Relaxed structures: Co2InSb

In Co2InSb, every Sb atom was replaced by P, As or Bi. Each began in the structure of Co2InSb, and the atoms and the lattice relaxed within its symmetry.

Co2InAs (P21), held on the lattice of Co2InSb, relaxed in PBEsol (GPAW):
{"group": "P2_1", "cell": {"a": 4.933, "b": 4.919, "c": 4.98, "beta": 93.24}, "sites": [["As", "2a", 0.4204, 0.1688, 0.1861], ["Co", "2a", 0.1754, 0.8777, 0.8983], ["Co", "2a", 0.4072, 0.6114, 0.3669], ["In", "2a", 0.0787, 0.3421, 0.6619]]}
